Relaxed structures: InGaBAs3

In InGaBAs3, every As atom was replaced by N or P. Each began in the structure of InGaBAs3, and the atoms and the lattice relaxed within its symmetry.

InGaBAs3 (Imm2), relaxed in PBEsol (VASP):
{"group": "Imm2", "cell": {"a": 3.837, "b": 3.84, "c": 17.11}, "sites": [["As", "2b", 0, 0.5, 0.274], ["As", "2b", 0, 0.5, 0.5736], ["As", "2b", 0, 0.5, 0.9024], ["B", "2a", 0, 0, 0.3377], ["Ga", "2a", 0, 0, 0.9891], ["In", "2a", 0, 0, 0.6731]]}

InGaBAs3 (Imm2), relaxed in LDA (CP2K):
{"group": "Imm2", "cell": {"a": 3.811, "b": 3.812, "c": 16.974}, "sites": [["As", "2b", 0, 0.5, 0.226], ["As", "2b", 0, 0.5, 0.5976], ["As", "2b", 0, 0.5, 0.9264], ["B", "2a", 0, 0, 0.6623], ["Ga", "2a", 0, 0, 0.0109], ["In", "2a", 0, 0, 0.3268]]}

InGaBN3 (Imm2), unstable to distortion according to a learned potential, relaxed in PBEsol (VASP):
{"group": "Imm2", "cell": {"a": 3.005, "b": 3.014, "c": 13.813}, "sites": [["B", "2a", 0, 0, 0.6607], ["Ga", "2a", 0, 0, 0.015], ["In", "2a", 0, 0, 0.3245], ["N", "2b", 0, 0.5, 0.217], ["N", "2b", 0, 0.5, 0.6021], ["N", "2b", 0, 0.5, 0.9307]]}

InGaBN3 (Imm2), unstable to distortion according to a learned potential, relaxed in LDA (CP2K):
{"group": "Imm2", "cell": {"a": 2.991, "b": 3.0, "c": 13.762}, "sites": [["B", "2a", 0, 0, 0.6607], ["Ga", "2a", 0, 0, 0.0151], ["In", "2a", 0, 0, 0.3244], ["N", "2b", 0, 0.5, 0.2169], ["N", "2b", 0, 0.5, 0.6023], ["N", "2b", 0, 0.5, 0.9307]]}

InGaBP3 (Imm2), relaxed in PBEsol (VASP):
{"group": "Imm2", "cell": {"a": 3.663, "b": 3.664, "c": 16.494}, "sites": [["B", "2a", 0, 0, 0.662], ["Ga", "2a", 0, 0, 0.0116], ["In", "2a", 0, 0, 0.3264], ["P", "2b", 0, 0.5, 0.2243], ["P", "2b", 0, 0.5, 0.5986], ["P", "2b", 0, 0.5, 0.9272]]}

InGaBP3 (Imm2), relaxed in LDA (CP2K):
{"group": "Imm2", "cell": {"a": 3.643, "b": 3.644, "c": 16.389}, "sites": [["B", "2a", 0, 0, 0.662], ["Ga", "2a", 0, 0, 0.0115], ["In", "2a", 0, 0, 0.3265], ["P", "2b", 0, 0.5, 0.2244], ["P", "2b", 0, 0.5, 0.5984], ["P", "2b", 0, 0.5, 0.9272]]}

InGaBP3 (Imm2), held on the lattice of InGaBAs3, relaxed in r2SCAN (VASP):
{"group": "Imm2", "cell": {"a": 3.852, "b": 3.852, "c": 17.158}, "sites": [["B", "2a", 0, 0, 0.662], ["Ga", "2a", 0, 0, 0.0107], ["In", "2a", 0, 0, 0.3272], ["P", "2b", 0, 0.5, 0.2265], ["P", "2b", 0, 0.5, 0.5967], ["P", "2b", 0, 0.5, 0.9269]]}

InGaBP3 (Imm2), held on the lattice of InGaBAs3, relaxed in PBEsol (VASP):
{"group": "Imm2", "cell": {"a": 3.837, "b": 3.84, "c": 17.11}, "sites": [["B", "2a", 0, 0, 0.3379], ["Ga", "2a", 0, 0, 0.989], ["In", "2a", 0, 0, 0.6732], ["P", "2b", 0, 0.5, 0.2743], ["P", "2b", 0, 0.5, 0.5733], ["P", "2b", 0, 0.5, 0.9024]]}

InGaBP3 (Imm2), held on the lattice of InGaBAs3, relaxed in LDA (CP2K):
{"group": "Imm2", "cell": {"a": 3.811, "b": 3.812, "c": 16.974}, "sites": [["B", "2a", 0, 0, 0.6621], ["Ga", "2a", 0, 0, 0.011], ["In", "2a", 0, 0, 0.3269], ["P", "2b", 0, 0.5, 0.2259], ["P", "2b", 0, 0.5, 0.5974], ["P", "2b", 0, 0.5, 0.9267]]}
